Crystal record: Co2BiAsSe2 (P21)

This crystal was built from Co2SbAsSe2 (P21; itself made from CoAsS by substitution) by replacing Sb by Bi.

Structure relaxed by PBEsol in the program VASP. Also run on that structure: G0W0@PBEsol (VASP) and mBJ (VASP). Relaxed separately: the machine-learned potential SevenNet-l3i5.

Computing times, on virtual CPUs of a shared server
Method | k-points | One run
PBEsol (VASP) | 4×4×4 | 92 s on 2 CPUs
mBJ (VASP) | 4×4×4 | 6 min on 6 CPUs
HSE06 (VASP) | 2×2×2 | 17 min on 4 CPUs
G0W0@PBEsol (VASP) | 2×2×2 | 20 min on 16 CPUs
SevenNet-l3i5 | n/a | under 1 s on 1 CPU
One run is the wall time to compute the 12-atom cell from scratch, at fixed geometry with those k-points, plus any analysis of its bands, orbitals and charges, which differs between methods.

The G0W0@PBEsol k-mesh misses a band edge, which was reached by a step of 0.53 eV along the PBEsol bands. The properties listed below are for a state with no moment on Co. Spin-orbit coupling is left out of the properties listed below, though the crystal holds Bi. In mBJ, the valence edge lies off the points of symmetry and was only roughly located, which at times puts the hole mass 10% or more off.

data_Co2BiAsSe2
_symmetry_space_group_name_H-M 'P21'
_symmetry_Int_Tables_number 4
_cell_length_a 5.874
_cell_length_b 5.881
_cell_length_c 5.897
_cell_angle_alpha 90
_cell_angle_beta 91.79
_cell_angle_gamma 90
loop_
_atom_site_label
_atom_site_fract_x
_atom_site_fract_y
_atom_site_fract_z
Co1 0.9808 0.0053 0.2579
Co2 0.5043 0.4896 0.2753
As1 0.125 0.1286 0.6216
Se1 0.1244 0.3765 0.137
Se2 0.6302 0.1307 0.3863
Bi1 0.3643 0.8693 0.1154

At 0 K, SevenNet-l3i5 finds no imaginary vibration at the zone centre.

Property | Method and value
Band gap (eV) | PBEsol gives 0.15, G0W0@PBEsol gives 0.39, mBJ gives 0.54
Formation energy (eV/atom) | PBEsol gives −0.288, SevenNet-l3i5 gives −0.255
Volume per atom (Å³) | PBEsol gives 16.97, SevenNet-l3i5 gives 17.70
Bulk modulus (GPa) | SevenNet-l3i5 gives 106
Harmonic-mean electron mass (m_e) | mBJ gives 1.432
Harmonic-mean hole mass (m_e) | mBJ gives 0.39

The hybrid HSE06 in the program VASP disagrees on the band gap, giving 0.93 eV.